Relaxed structures: C3H12GaN

In C3H12GaN, every C atom was replaced by Si, Ge or Sn. Each began in the structure of C3H12GaN, and the atoms and the lattice relaxed within its symmetry.

C3H12GaN (R3m), relaxed in vdW-DF2 (VASP):
{"group": "R3m", "cell": {"a": 9.183, "c": 6.793}, "sites": [["C", "9b", 0.1778, 0.0889, 0.921], ["Ga", "3a", 0, 0, 0.3127], ["H", "9b", 0.098, 0.1961, 0.3545], ["H", "9b", 0.1799, 0.09, 0.7597], ["H", "18c", 0.1151, 0.4244, 0.6413], ["N", "3a", 0, 0, 0.9945]]}

Si3H12GaN (R3m), relaxed in rVV10 (our DFT code):
{"group": "R3m", "cell": {"a": 10.135, "c": 6.747}, "sites": [["Ga", "3a", 0, 0, 0.3279], ["H", "9b", 0.0889, 0.1777, 0.3656], ["H", "9b", 0.1992, 0.0996, 0.6979], ["H", "18c", 0.0776, 0.3988, 0.6651], ["N", "3a", 0, 0, 0.996], ["Si", "9b", 0.1971, 0.0986, 0.9184]]}

Si3H12GaN (R3m), relaxed in r2SCAN+D3(BJ) (our DFT code):
{"group": "R3m", "cell": {"a": 10.168, "c": 6.744}, "sites": [["Ga", "3a", 0, 0, 0.3219], ["H", "9b", 0.0874, 0.1748, 0.3601], ["H", "9b", 0.1952, 0.0976, 0.701], ["H", "18c", 0.0801, 0.4018, 0.6659], ["N", "3a", 0, 0, 0.9985], ["Si", "9b", 0.1941, 0.097, 0.9205]]}

Si3H12GaN (R3m), relaxed in vdW-DF2 (VASP):
{"group": "R3m", "cell": {"a": 10.452, "c": 6.952}, "sites": [["Ga", "3a", 0, 0, 0.3274], ["H", "9b", 0.0866, 0.1732, 0.3596], ["H", "9b", 0.1995, 0.0997, 0.7071], ["H", "18c", 0.086, 0.4057, 0.6642], ["N", "3a", 0, 0, 0.99], ["Si", "9b", 0.1927, 0.0963, 0.9194]]}

Ge3H12GaN (R3m), relaxed in rVV10 (our DFT code):
{"group": "R3m", "cell": {"a": 10.318, "c": 6.829}, "sites": [["Ga", "3a", 0, 0, 0.3215], ["Ge", "9b", 0.2046, 0.1023, 0.9168], ["H", "9b", 0.087, 0.174, 0.371], ["H", "9b", 0.1948, 0.0974, 0.6918], ["H", "18c", 0.0711, 0.3917, 0.6647], ["N", "3a", 0, 0, 0.0117]]}

Ge3H12GaN (R3m), relaxed in r2SCAN+D3(BJ) (our DFT code):
{"group": "R3m", "cell": {"a": 10.35, "c": 6.828}, "sites": [["Ga", "3a", 0, 0, 0.3159], ["Ge", "9b", 0.2005, 0.1002, 0.919], ["H", "9b", 0.0856, 0.1713, 0.3645], ["H", "9b", 0.1913, 0.0957, 0.6965], ["H", "18c", 0.0755, 0.3966, 0.6655], ["N", "3a", 0, 0, 0.0115]]}

Ge3H12GaN (R3m), relaxed in vdW-DF2 (VASP):
{"group": "R3m", "cell": {"a": 10.714, "c": 7.055}, "sites": [["Ga", "3a", 0, 0, 0.318], ["Ge", "9b", 0.1999, 0.0999, 0.9187], ["H", "9b", 0.0842, 0.1685, 0.3627], ["H", "9b", 0.1945, 0.0973, 0.7002], ["H", "18c", 0.0794, 0.3986, 0.6648], ["N", "3a", 0, 0, 0.0086]]}

Sn3H12GaN (R3m), unstable to distortion according to a learned potential, relaxed in rVV10 (our DFT code):
{"group": "R3m", "cell": {"a": 10.996, "c": 6.998}, "sites": [["Ga", "3a", 0, 0, 0.3173], ["H", "9b", 0.0818, 0.1635, 0.3704], ["H", "9b", 0.1965, 0.0982, 0.6707], ["H", "18c", 0.0605, 0.3851, 0.6754], ["N", "3a", 0, 0, 0.0186], ["Sn", "9b", 0.2127, 0.1063, 0.9162]]}

Sn3H12GaN (R3m), unstable to distortion according to a learned potential, relaxed in r2SCAN+D3(BJ) (our DFT code):
{"group": "R3m", "cell": {"a": 11.075, "c": 7.021}, "sites": [["Ga", "3a", 0, 0, 0.3101], ["H", "9b", 0.0801, 0.1603, 0.3614], ["H", "9b", 0.1939, 0.0969, 0.6772], ["H", "18c", 0.0657, 0.3904, 0.6765], ["N", "3a", 0, 0, 0.0173], ["Sn", "9b", 0.2081, 0.104, 0.9194]]}

Sn3H12GaN (R3m), unstable to distortion according to a learned potential, relaxed in vdW-DF2 (VASP):
{"group": "R3m", "cell": {"a": 11.471, "c": 7.211}, "sites": [["Ga", "3a", 0, 0, 0.3136], ["H", "9b", 0.0788, 0.1576, 0.361], ["H", "9b", 0.1979, 0.099, 0.6794], ["H", "18c", 0.0698, 0.392, 0.6758], ["N", "3a", 0, 0, 0.0146], ["Sn", "9b", 0.207, 0.1035, 0.9188]]}
